Relaxed structures: CsAgF3

Biaxial strain was applied to CsAgF3 in the (100) plane. Positive strain is tensile. The atoms and the rest of the lattice relaxed, so that the only stress is the imposed one.

CsAgF3 (I4/mcm), relaxed in r2SCAN (VASP):
{"group": "I4/mcm", "cell": {"a": 6.326, "c": 8.73}, "sites": [["Ag", "4d", 0, 0.5, 0], ["Cs", "4a", 0, 0, 0.25], ["F", "4b", 0, 0.5, 0.25], ["F", "8h", 0.2352, 0.2648, 0]]}

CsAgF3 (I4/mcm), -1.2% biaxial strain in the (100) plane, relaxed in r2SCAN (VASP):
{"group": "Ibam", "cell": {"a": 6.251, "b": 6.416, "c": 8.624}, "sites": [["Ag", "4d", 0, 0.5, 0], ["Cs", "4a", 0, 0, 0.25], ["F", "4b", 0, 0.5, 0.25], ["F", "8j", 0.2345, 0.2651, 0.5]]}

CsAgF3 (I4/mcm), -1.2% biaxial strain in the (100) plane, relaxed in PBE (GPAW):
{"group": "Ibam", "cell": {"a": 6.504, "b": 6.669, "c": 8.643}, "sites": [["Ag", "4d", 0, 0.5, 0], ["Cs", "4a", 0, 0, 0.25], ["F", "4b", 0, 0.5, 0.25], ["F", "8j", 0.2245, 0.2758, 0.5]]}

CsAgF3 (I4/mcm), -2.4% biaxial strain in the (100) plane, relaxed in r2SCAN (VASP):
{"group": "Ibam", "cell": {"a": 6.175, "b": 6.505, "c": 8.519}, "sites": [["Ag", "4d", 0, 0.5, 0], ["Cs", "4a", 0, 0, 0.25], ["F", "4b", 0, 0.5, 0.25], ["F", "8j", 0.2343, 0.2653, 0.5]]}

CsAgF3 (I4/mcm), -2.4% biaxial strain in the (100) plane, relaxed in PBE (GPAW):
{"group": "Ibam", "cell": {"a": 6.425, "b": 6.76, "c": 8.538}, "sites": [["Ag", "4d", 0, 0.5, 0], ["Cs", "4a", 0, 0, 0.25], ["F", "4b", 0, 0.5, 0.25], ["F", "8j", 0.2247, 0.2761, 0.5]]}

CsAgF3 (I4/mcm), -3.6% biaxial strain in the (100) plane, relaxed in r2SCAN (VASP):
{"group": "Ibam", "cell": {"a": 6.099, "b": 6.602, "c": 8.415}, "sites": [["Ag", "4d", 0, 0.5, 0], ["Cs", "4a", 0, 0, 0.25], ["F", "4b", 0, 0.5, 0.25], ["F", "8j", 0.2334, 0.2654, 0.5]]}

CsAgF3 (I4/mcm), -3.6% biaxial strain in the (100) plane, relaxed in PBE (GPAW):
{"group": "Ibam", "cell": {"a": 6.346, "b": 6.857, "c": 8.433}, "sites": [["Ag", "4d", 0, 0.5, 0], ["Cs", "4a", 0, 0, 0.25], ["F", "4b", 0, 0.5, 0.25], ["F", "8j", 0.2243, 0.2762, 0.5]]}

CsAgF3 (I4/mcm), -3.6% biaxial strain in the (100) plane, relaxed in PBEsol (Quantum ESPRESSO):
{"group": "Ibam", "cell": {"a": 6.049, "b": 6.562, "c": 8.401}, "sites": [["Ag", "4d", 0, 0.5, 0], ["Cs", "4a", 0, 0, 0.25], ["F", "4b", 0, 0.5, 0.25], ["F", "8j", 0.2355, 0.2645, 0.5]]}

CsAgF3 (I4/mcm), -3.6% biaxial strain in the (100) plane, other dimensions held, relaxed in r2SCAN (VASP):
{"group": "Ibam", "cell": {"a": 6.099, "b": 6.327, "c": 8.415}, "sites": [["Ag", "4d", 0, 0.5, 0], ["Cs", "4a", 0, 0, 0.25], ["F", "4b", 0, 0.5, 0.25], ["F", "8j", 0.2406, 0.2596, 0.5]]}

CsAgF3 (I4/mcm), -3.6% biaxial strain in the (100) plane, other dimensions held, relaxed in PBE (GPAW):
{"group": "Ibam", "cell": {"a": 6.346, "b": 6.583, "c": 8.433}, "sites": [["Ag", "4d", 0, 0.5, 0], ["Cs", "4a", 0, 0, 0.25], ["F", "4b", 0, 0.5, 0.25], ["F", "8j", 0.2303, 0.2698, 0.5]]}
